Trigonal Sc4PtNi2Au from first principles

The starting structure is a calculated one from the Alexandria database (agm004790094).

How was it computed?
Our DFT code relaxed the cell in r2SCAN, with our DFT code's soft PAW datasets, plane waves to 500 eV, Gaussian smearing of 0.1 eV. That geometry also served for the hybrid HSE06 (our DFT code). A copy was also relaxed with PBEsol (our DFT code).

Computing times, on virtual CPUs of a shared AMD EPYC server
Method | k-points | One run
r2SCAN (our DFT code) | 9×9×9 | 80 s on 1 CPU
r2SCAN (VASP) | 9×9×9 | not given
PBEsol (our DFT code) | 9×9×9 | 51 s on 1 CPU
r2SCAN+rVV10 (our DFT code) | 9×9×9 | 55 s on 1 CPU
HSE06 (our DFT code) | 9×9×9 | 50 s on 16 CPUs
HSE03 (our DFT code) | 9×9×9 | 43 s on 16 CPUs
One run is the wall time to compute the 8-atom cell from scratch, at fixed geometry with those k-points, plus any analysis of its bands, orbitals and charges, which differs between methods.

The properties listed below are for a state with no moment on Ni. HSE06 tends to make a metal's bands too wide and its moments too large, so a GGA is often nearer to measurement. The density of states is a broadened average over interpolated bands, and can be 20% or more from the value at the Fermi level itself.

Where are the atoms?
The crystal is trigonal (R-3m). Its primitive cell in extended XYZ format, in Å:
8
Lattice="-4.5891 0 0 2.2946 -3.9743 0 2.2946 1.3248 7.534" pbc="T T T"
Sc 0 0 2.773
Sc 0 -2.65 4.761
Sc -2.295 -1.325 0.906
Sc 2.295 -1.325 6.628
Ni 0 0 5.714
Ni 0 -2.65 1.82
Pt 0 0 0
Au 2.295 -1.325 3.767

What does the calculation predict?
Property | Method and value
Formation energy (eV/atom) | r2SCAN gives −0.785, PBEsol gives −0.751
Volume per atom (Å³) | r2SCAN gives 17.18, PBEsol gives 16.78
Bulk modulus (GPa) | PBEsol gives 127
Density of states at E_F (states/eV per atom) | r2SCAN gives 0.61, HSE06 gives 0.49, PBEsol gives 0.67
Shear modulus (GPa) | PBEsol gives 44
Debye temperature from elasticity (K) | PBEsol gives 297

It has no band gap in r2SCAN, and the states at the Fermi level are mainly Sc d and Ni d. It has none in HSE06 or HSE03 either. The machine-learned potential SevenNet-0 disagrees on the shear modulus, giving 13 GPa.

What is known of its stability?
At 0 K, PBEsol finds no imaginary vibration at the zone centre, though the machine-learned potential SevenNet-0 finds a vibration that is very soft or unstable.